Trigonal HfNb2Mo3N6 from first principles

The starting structure is that of MoN (P6_3/mmc), with 1/6 of the Mo replaced by Hf and 1/3 of the Mo replaced by Nb in one ordered arrangement.

We optimised the atoms and lattice with plane-wave PBEsol in our DFT code, keeping the symmetry. For comparison we relaxed it with the hybrid HSE06 (our DFT code).

Computing times, on virtual CPUs of a shared AMD EPYC server
Method | k-points | One run
PBEsol (our DFT code) | 8×8×6 | 52 s on 1 CPU
r2SCAN (our DFT code) | 8×8×6 | 1.7 min on 1 CPU
r2SCAN-L (VASP) | 8×8×6 | not given
HSE06 (our DFT code) | 8×8×6 | 3.1 min on 8 CPUs
HSE06 (VASP) | 8×8×6 | not given
One run is the wall time to compute the 12-atom cell from scratch, at fixed geometry with those k-points, plus any analysis of its bands, orbitals and charges, which differs between methods. HSE06 (VASP) takes its exact exchange from every second k-point along each axis.

The resistivity is only the part that phonons cause in a perfect, ordered crystal, by the Boltzmann equation with harmonic phonons and no thermal expansion. In tests, half of 74 compounds measured 1.1 to 2 times r2SCAN's value, or 1.2 to 2.1 times PBEsol's, in part from their defects. A quarter measured more, carbides often several times as much, and a few about a third less than was computed. Spin-orbit coupling is left out, and can matter with Hf: in tests with Ta, W, Re, Ir and Pt, leaving it out put the resistivity 4 to 36% low. The mean over directions is the inverse of the mean conductivity, and is near a polycrystal's value. HSE06 tends to make a metal's bands too wide and its moments too large, so a GGA is often nearer to measurement.

{"space_group": "P312 (No. 149)", "abc_angstrom": [5.003, 5.003, 5.729], "angles": [90, 90, 120], "sites": [["N", "6l", 0.3357, 0.0035, 0.2471], ["Nb", "1a", 0, 0, 0], ["Nb", "1b", 0, 0, 0.5], ["Mo", "1c", 0.3333, 0.6667, 0], ["Mo", "1e", 0.6667, 0.3333, 0], ["Mo", "1f", 0.6667, 0.3333, 0.5], ["Hf", "1d", 0.3333, 0.6667, 0.5]]}

Property | PBEsol | HSE06
Formation energy (eV/atom) | −0.961 | −0.793
Volume per atom (Å³) | 10.35 | 10.37
Resistivity from phonons at 300 K (mean over directions), in μΩ cm | 31.7 | n/a
Bulk modulus (GPa) | 341 | n/a

It has no band gap in PBEsol, and the states at the Fermi level are mainly Mo d and Nb d. It has none in HSE06 either.

At 0 K, PBEsol finds no imaginary vibration in a supercell of 96 atoms, though r2SCAN in our DFT code finds an imaginary vibration in a supercell of 96 atoms, which may only come from too few k-points.